Relaxed structures: Y4PdZn2Al

Films of Y4PdZn2Al with (10-10) faces were cut to different thicknesses. Each has the bulk's composition, and bare surfaces. Indices refer to the conventional cell of the ordered crystal (R-3m). On the cubic axes of the simpler crystal in which Al and Pd aren't told apart, (10-10) is of the type {211}. The in-plane lattice was held at the bulk's, and all atoms relaxed.

Y4PdZn2Al (R-3m), relaxed in PBEsol:
{"group": "R-3m", "cell": {"a": 4.977, "c": 24.329}, "sites": [["Al", "3b", 0, 0, 0.5], ["Pd", "3a", 0, 0, 0], ["Y", "6c", 0, 0, 0.1215], ["Y", "6c", 0, 0, 0.3723], ["Zn", "6c", 0, 0, 0.2449]]}

The (10-10) surface of Y4PdZn2Al (R-3m), 4.3 Å film, relaxed in r2SCAN:
24
Lattice="5.0359 0 0 0 24.6025 0 0 0 15.8729" pbc="T T F"
Y 2.518 23.456 6.231
Y 2.518 17.153 6.444
Y 2.518 5.096 6.473
Y 2.518 11.005 6.609
Al 2.518 20.381 6.577
Zn 2.518 2.069 6.726
Zn 2.518 14.191 6.861
Pd 2.518 8.119 7.208
Zn 0 22.332 7.602
Y 0 0.914 7.925
Al 0 4.1 7.936
Y 0 7.287 7.948
Y 0 13.445 7.918
Pd 0 16.402 7.936
Y 0 19.358 7.955
Zn 0 10.471 8.271
Pd 2.518 0.082 8.665
Zn 2.518 18.612 9.012
Zn 2.518 6.132 9.147
Al 2.518 12.422 9.295
Y 2.518 21.798 9.264
Y 2.518 3.105 9.4
Y 2.518 15.651 9.429
Y 2.518 9.348 9.642

The (10-10) surface of Y4PdZn2Al (R-3m), 4.3 Å film, relaxed in PBEsol:
24
Lattice="4.9773 0 0 0 24.3288 0 0 0 15.8729" pbc="T T F"
Y 2.489 23.241 6.235
Y 2.489 5.055 6.489
Y 2.489 16.981 6.464
Y 2.489 10.863 6.642
Al 2.489 20.188 6.575
Zn 2.489 2.075 6.726
Zn 2.489 14.038 6.858
Pd 2.489 8.03 7.211
Zn 0 22.098 7.555
Y 0 0.924 7.909
Al 0 4.055 7.936
Y 0 13.287 7.948
Pd 0 16.219 7.936
Y 0 19.151 7.925
Y 0 7.185 7.964
Zn 0 10.34 8.318
Pd 2.489 0.079 8.662
Zn 2.489 18.4 9.015
Zn 2.489 6.035 9.147
Y 2.489 21.575 9.231
Al 2.489 12.25 9.298
Y 2.489 3.054 9.384
Y 2.489 15.458 9.409
Y 2.489 9.197 9.638

The (10-10) surface of Y4PdZn2Al (R-3m), 5.7 Å film, relaxed in r2SCAN:
32
Lattice="5.0359 0 0 0 24.6025 0 0 0 17.3094" pbc="T T F"
Y 2.518 5.066 6.412
Y 2.518 10.948 6.588
Y 2.518 23.454 6.551
Zn 2.518 2.116 6.736
Zn 2.518 14.105 6.788
Y 2.518 17.118 6.757
Al 2.518 20.402 6.755
Pd 2.518 8.024 6.958
Y 0 0.997 7.695
Y 0 7.279 7.715
Zn 0 22.289 7.732
Al 0 4.073 7.829
Y 0 13.329 7.834
Y 0 19.26 7.818
Zn 0 10.32 8.112
Pd 0 16.344 8.213
Pd 2.518 0.057 9.096
Zn 2.518 6.082 9.198
Y 2.518 3.073 9.475
Al 2.518 12.329 9.48
Y 2.518 21.744 9.491
Y 2.518 9.122 9.594
Y 2.518 15.404 9.615
Zn 2.518 18.715 9.578
Pd 0 8.377 10.352
Zn 0 2.297 10.522
Zn 0 14.285 10.573
Al 0 20.602 10.555
Y 0 23.886 10.553
Y 0 5.454 10.722
Y 0 17.55 10.759
Y 0 11.336 10.897

The (10-10) surface of Y4PdZn2Al (R-3m), 5.7 Å film, relaxed in PBEsol:
32
Lattice="4.9773 0 0 0 24.3288 0 0 0 17.3094" pbc="T T F"
Y 2.489 5.048 6.411
Y 2.489 10.839 6.609
Y 2.489 23.216 6.595
Zn 2.489 2.125 6.755
Zn 2.489 13.96 6.787
Y 2.489 16.935 6.755
Al 2.489 20.2 6.817
Pd 2.489 7.97 6.973
Y 0 0.985 7.729
Y 0 7.182 7.726
Al 0 4.031 7.808
Y 0 19.001 7.8
Zn 0 22.006 7.756
Y 0 13.141 7.854
Zn 0 10.182 8.125
Pd 0 16.128 8.187
Pd 2.489 0.092 9.122
Zn 2.489 6.037 9.184
Y 2.489 3.078 9.456
Al 2.489 12.188 9.501
Y 2.489 21.547 9.509
Y 2.489 9.037 9.584
Y 2.489 15.235 9.58
Zn 2.489 18.542 9.553
Pd 0 8.249 10.336
Zn 0 2.259 10.522
Al 0 20.348 10.492
Zn 0 14.094 10.555
Y 0 23.613 10.554
Y 0 5.381 10.701
Y 0 17.331 10.715
Y 0 11.171 10.899

The (10-10) surface of Y4PdZn2Al (R-3m), 7.2 Å film, relaxed in r2SCAN:
40
Lattice="5.0359 0 0 0 24.6025 0 0 0 18.7459" pbc="T T F"
Y 2.518 5.164 6.451
Y 2.518 11.047 6.499
Zn 2.518 14.128 6.483
Zn 2.518 2.072 6.631
Y 2.518 17.233 6.56
Al 2.518 20.38 6.583
Y 2.518 23.494 6.585
Pd 2.518 8.069 6.93
Al 0 4.068 7.704
Y 0 13.392 7.728
Zn 0 22.425 7.75
Y 0 7.238 7.869
Y 0 0.966 7.976
Zn 0 10.442 8.026
Y 0 19.39 7.952
Pd 0 16.506 8.093
Y 2.518 3.051 9.333
Y 2.518 15.387 9.313
Pd 2.518 0 9.373
Zn 2.518 6.107 9.372
Y 2.518 9.216 9.433
Al 2.518 12.301 9.373
Zn 2.518 18.495 9.374
Y 2.518 21.552 9.413
Pd 0 8.097 10.653
Zn 0 14.161 10.72
Y 0 5.213 10.793
Y 0 23.637 10.77
Y 0 17.365 10.877
Zn 0 2.177 10.996
Y 0 11.211 11.018
Al 0 20.535 11.042
Pd 2.518 16.534 11.816
Zn 2.518 22.531 12.115
Y 2.518 1.109 12.16
Al 2.518 4.222 12.162
Y 2.518 7.37 12.186
Y 2.518 13.556 12.247
Zn 2.518 10.474 12.262
Y 2.518 19.438 12.295

The (10-10) surface of Y4PdZn2Al (R-3m), 7.2 Å film, relaxed in PBEsol:
40
Lattice="4.9773 0 0 0 24.3288 0 0 0 18.7459" pbc="T T F"
Y 2.489 5.126 6.496
Zn 2.489 13.978 6.485
Y 2.489 10.905 6.554
Y 2.489 17.056 6.562
Al 2.489 20.184 6.58
Y 2.489 23.268 6.621
Zn 2.489 2.079 6.677
Pd 2.489 7.983 7.007
Y 0 13.203 7.737
Al 0 4.034 7.772
Zn 0 22.144 7.751
Y 0 7.148 7.932
Y 0 19.157 7.929
Y 0 0.965 8.003
Zn 0 10.295 8.074
Pd 0 16.29 8.054
Y 2.489 15.207 9.265
Pd 2.489 0 9.373
Y 2.489 3.02 9.358
Zn 2.489 6.034 9.382
Al 2.489 12.164 9.373
Zn 2.489 18.295 9.364
Y 2.489 21.309 9.388
Y 2.489 9.121 9.481
Pd 0 8.039 10.691
Zn 0 14.034 10.672
Y 0 23.364 10.742
Y 0 5.172 10.817
Y 0 17.18 10.814
Zn 0 2.184 10.995
Y 0 11.126 11.009
Al 0 20.295 10.974
Pd 2.489 16.345 11.739
Y 2.489 1.061 12.125
Zn 2.489 22.249 12.069
Al 2.489 4.145 12.165
Y 2.489 7.273 12.184
Y 2.489 13.424 12.191
Y 2.489 19.203 12.25
Zn 2.489 10.351 12.261
